Relaxed structures: CsRb2Ag3Bi2

In CsRb2Ag3Bi2, a fraction x of the Bi atoms was replaced by Sb. Every composition used one cell of 8 atoms with 2 of these sites, and the atoms and the lattice relaxed.

CsRb2Ag3Bi2 (R-3m), relaxed in PBEsol (VASP):
{"group": "R-3m", "cell": {"a": 6.409, "c": 23.212}, "sites": [["Ag", "9d", 0, 0.5, 0.5], ["Bi", "6c", 0, 0, 0.2556], ["Cs", "3a", 0, 0, 0], ["Rb", "6c", 0, 0, 0.4164]]}

CsRb2Ag3Bi2 (R-3m), relaxed in SCAN+rVV10 (VASP):
{"group": "R-3m", "cell": {"a": 6.456, "c": 23.033}, "sites": [["Ag", "9d", 0, 0.5, 0.5], ["Bi", "6c", 0, 0, 0.255], ["Cs", "3a", 0, 0, 0], ["Rb", "6c", 0, 0, 0.4163]]}

CsRb2Ag3Bi2 (R-3m), relaxed in PBEsol+D3 (SIESTA):
{"group": "R-3m", "cell": {"a": 6.311, "c": 23.018}, "sites": [["Ag", "9d", 0, 0.5, 0.5], ["Bi", "6c", 0, 0, 0.259], ["Cs", "3a", 0, 0, 0], ["Rb", "6c", 0, 0, 0.417]]}

CsRb2Ag3BiSb (R3m), relaxed in r2SCAN (VASP):
{"group": "R3m", "cell": {"a": 6.494, "c": 23.344}, "sites": [["Ag", "9b", 0.0019, 0.501, 0.4986], ["Bi", "3a", 0, 0, 0.2534], ["Cs", "3a", 0, 0, 0.0018], ["Rb", "3a", 0, 0, 0.4154], ["Rb", "3a", 0, 0, 0.5862], ["Sb", "3a", 0, 0, 0.7475]]}

CsRb2Ag3BiSb (R3m), relaxed in SCAN+rVV10 (VASP):
{"group": "R3m", "cell": {"a": 6.432, "c": 22.905}, "sites": [["Ag", "9b", 0.0081, 0.504, 0.499], ["Bi", "3a", 0, 0, 0.253], ["Cs", "3a", 0, 0, 0.0023], ["Rb", "3a", 0, 0, 0.416], ["Rb", "3a", 0, 0, 0.5856], ["Sb", "3a", 0, 0, 0.7461]]}

CsRb2Ag3BiSb (R3m), relaxed in PBEsol+D3 (SIESTA):
{"group": "R3m", "cell": {"a": 6.286, "c": 22.84}, "sites": [["Ag", "9b", 0.1675, 0.335, 0.8348], ["Bi", "3a", 0, 0, 0.7422], ["Cs", "3a", 0, 0, 0.9979], ["Rb", "3a", 0, 0, 0.4149], ["Rb", "3a", 0, 0, 0.5832], ["Sb", "3a", 0, 0, 0.2573]]}

CsRb2Ag3Sb2 (R-3m), relaxed in PBEsol (VASP):
{"group": "R-3m", "cell": {"a": 6.351, "c": 22.846}, "sites": [["Ag", "9d", 0, 0.5, 0.5], ["Cs", "3a", 0, 0, 0], ["Rb", "6c", 0, 0, 0.4138], ["Sb", "6c", 0, 0, 0.2527]]}

CsRb2Ag3Sb2 (R-3m), relaxed in r2SCAN (VASP):
{"group": "R-3m", "cell": {"a": 6.465, "c": 23.158}, "sites": [["Ag", "9d", 0, 0.5, 0.5], ["Cs", "3a", 0, 0, 0], ["Rb", "6c", 0, 0, 0.4135], ["Sb", "6c", 0, 0, 0.2515]]}

CsRb2Ag3Sb2 (R-3m), relaxed in PBEsol+D3 (SIESTA):
{"group": "R-3m", "cell": {"a": 6.257, "c": 22.697}, "sites": [["Ag", "9d", 0, 0.5, 0.5], ["Cs", "3a", 0, 0, 0], ["Rb", "6c", 0, 0, 0.4143], ["Sb", "6c", 0, 0, 0.256]]}
